Cubic La3ScAg4 from first principles

This crystal was derived from ScAg (Pm-3m) by replacing 75% of the Sc by Mg in an ordered pattern, then replacing Mg by La.

PBE: plane-wave DFT (Quantum ESPRESSO), gave the structure
PET-OMat-S: machine-learned potential, relaxed for itself
MS2: meta-GGA DFT (VASP), at the PBE geometry

Computing times, on virtual CPUs of a shared server
Method | k-points | One run
PBE (Quantum ESPRESSO) | 8×8×8 | 5.6 min on 8 CPUs
MS2 (VASP) | 8×8×8 | not given
PET-OMat-S | n/a | under 1 s on 1 CPU
One run is the wall time to compute the 8-atom cell from scratch, at fixed geometry with those k-points, plus any analysis of its bands, orbitals and charges, which differs between methods.

A machine-learned potential finds that this structure, once disturbed, distorts and gains at least 8 meV per atom. The density of states is a broadened average over interpolated bands, and can be 20% or more from the value at the Fermi level itself.

data_La3ScAg4
_symmetry_space_group_name_H-M 'Im-3m'
_symmetry_Int_Tables_number 229
_cell_length_a 7.486
_cell_length_b 7.486
_cell_length_c 7.486
_cell_angle_alpha 90
_cell_angle_beta 90
_cell_angle_gamma 90
loop_
_atom_site_label
_atom_site_fract_x
_atom_site_fract_y
_atom_site_fract_z
La1 0 0 0.5
Sc1 0 0 0
Ag1 0.25 0.25 0.25

Property | PBE | PET-OMat-S | MS2
Formation energy (eV/atom) | −0.223 | −0.224 | n/a
Volume per atom (Å³) | 26.22 | 26.27 | n/a
Bulk modulus (GPa) | n/a | 54 | n/a
Density of states at E_F (states/eV per atom) | 0.92 | n/a | 0.84

It has no band gap in PBE.

At 0 K, PET-OMat-S finds it unstable, with imaginary vibration at the zone centre (down to 34i cm⁻¹).